Relaxed structures: SrCaCo2O4

Biaxial strain was applied to SrCaCo2O4 in the (110) plane. Positive strain is tensile. Indices refer to the conventional cell of the ordered crystal (I4/mmm). On the tetragonal axes of the simpler crystal in which Ca and Sr aren't told apart, (110) is of the type {100}. The atoms and the rest of the lattice relaxed, so that the only stress is the imposed one.

SrCaCo2O4 (I4/mmm), -0.75% biaxial strain in the (110) plane, spin-polarized, relaxed in PBE (Quantum ESPRESSO):
{"group": "Fmmm", "cell": {"a": 6.789, "b": 7.613, "c": 7.716}, "sites": [["Ca", "4b", 0, 0, 0.5], ["Co", "8f", 0.25, 0.25, 0.25], ["O", "8d", 0.25, 0, 0.25], ["O", "8e", 0.25, 0.25, 0], ["Sr", "4a", 0, 0, 0]]}

SrCaCo2O4 (I4/mmm), +0.75% biaxial strain in the (110) plane, spin-polarized, relaxed in PBE (Quantum ESPRESSO):
{"group": "Fmmm", "cell": {"a": 6.892, "b": 7.629, "c": 7.729}, "sites": [["Ca", "4b", 0, 0, 0.5], ["Co", "8f", 0.25, 0.25, 0.25], ["O", "8d", 0.25, 0, 0.25], ["O", "8e", 0.25, 0.25, 0], ["Sr", "4a", 0, 0, 0]]}

SrCaCo2O4 (I4/mmm), +1.5% biaxial strain in the (110) plane, spin-polarized, relaxed in PBE (Quantum ESPRESSO):
{"group": "Fmmm", "cell": {"a": 6.943, "b": 7.589, "c": 7.786}, "sites": [["Ca", "4b", 0, 0, 0.5], ["Co", "8f", 0.25, 0.25, 0.25], ["O", "8d", 0.25, 0, 0.25], ["O", "8e", 0.25, 0.25, 0], ["Sr", "4a", 0, 0, 0]]}

SrCaCo2O4 (I4/mmm), +1.5% biaxial strain in the (110) plane, other dimensions held, spin-polarized, relaxed in PBE (Quantum ESPRESSO):
{"group": "Fmmm", "cell": {"a": 6.943, "b": 7.671, "c": 7.786}, "sites": [["Ca", "4b", 0, 0, 0.5], ["Co", "8f", 0.25, 0.25, 0.25], ["O", "8d", 0.25, 0, 0.25], ["O", "8e", 0.25, 0.25, 0], ["Sr", "4a", 0, 0, 0]]}
